Tetragonal PbMnF4 from first principles

The starting structure is that of CaZnF4 (I41/a), with Zn replaced by Mn, and Ca replaced by Pb.

VASP relaxed the atoms and the lattice in PBE+U, with PBE PAW potentials (F, Mn_pv, Pb_d), a 520 eV cutoff, Gaussian smearing of 0.05 eV, U = 3.9 eV on Mn d and 6×6×6 k-points along the computed cell's own vectors. r2SCAN was run once at that geometry, with no U, from the same starting spins. The spins are collinear and spin–orbit coupling is left out, so no moment has an orbital part. An atom's moment is the part within a sphere round it, so the atoms' moments needn't add up to the cell's. In a test, such moments on V to Ni lay typically 0.2 to 0.4 μB from measured ordered moments. In a test, a search of spin orders like the one below ended with antiparallel spins for three in four known antiferromagnets, and with parallel ones for seven in eight ferromagnets.

Computing times, on virtual CPUs of a shared Intel Xeon server
Method | k-points | Work | Runs | Total CPU time
PBE+U (VASP) | 6×6×6 | 1 cell of 12 atoms, relaxed | 7 | 7.5 h
r2SCAN (VASP) | 6×6×6 | 1 cell of 12 atoms, fixed geometry | 1 | 1.7 h
A total includes any relaxation, mostly from another method's geometry, and further runs for band edges, spin states, other properties or references, whose cells and meshes can differ.

A machine-learned potential finds that the relaxed structure, once disturbed, distorts and gains about 22 meV per atom or more. The PBE+U formation energy is against the pure elements, each relaxed by the same method but with no U on Mn. It includes the fitted corrections of Wang et al. (2021) that the Materials Project uses: −0.462 eV for each F and −1.668 eV for each Mn. In a test on known compounds, such values lay typically 0.05 eV per atom from measured enthalpies, and over 0.18 in one case of ten. It doesn't show whether the crystal is stable against other compounds.

The crystal is tetragonal (I41/a). Its 12-atom cell in extended XYZ format, in Å:
12
Lattice="-2.8491 2.8491 5.9014 2.8491 -2.8491 5.9014 2.8491 2.8491 -5.9014" pbc="T T T"
F 4.233 1.075 1.852
F -1.075 1.384 4.803
F 3.924 1.465 -1.098
F -1.384 1.774 7.754
F 1.384 1.075 7
F 1.774 1.384 4.049
F 1.075 1.465 -1.852
F 1.465 1.774 1.098
Mn 2.849 0 2.951
Mn 0 0 5.901
Pb 0 2.849 2.951
Pb 0 0 0

Spin moments in μB, in the same order of atoms:
PBE+U: 0.02 −0.02 −0.02 0.02 −0.02 0.02 0.02 −0.02 4.67 −4.67 0.00 0.00
r2SCAN: 0.03 −0.03 −0.03 0.03 −0.03 0.03 0.03 −0.03 4.60 −4.60 0.00 0.00

Property | Method and value
Net spin moment of the 12-atom cell | PBE+U gives 0.00 μB, r2SCAN gives 0.00 μB
Formation energy | PBE+U gives −2.802 eV/atom
Volume | PBE+U gives 15.97 Å³ per atom

In PBE+U the state given has antiparallel spins that cancel, and a gap at the computed k-points. Its spins started with sizes of 5 μB on Mn. The crystal was first relaxed from a start with parallel spins, and two other patterns of signs were then tried at that geometry. The lower lay 1 meV per atom of Mn below the first state, so it was relaxed in its turn and is the one given. The first had parallel spins, with a net moment of 10.00 μB for this cell. So small a difference leaves the true order open. The relaxation kept the symmetry of the atoms and their starting spins. Any distortions of under 0.02 Å were then averaged out.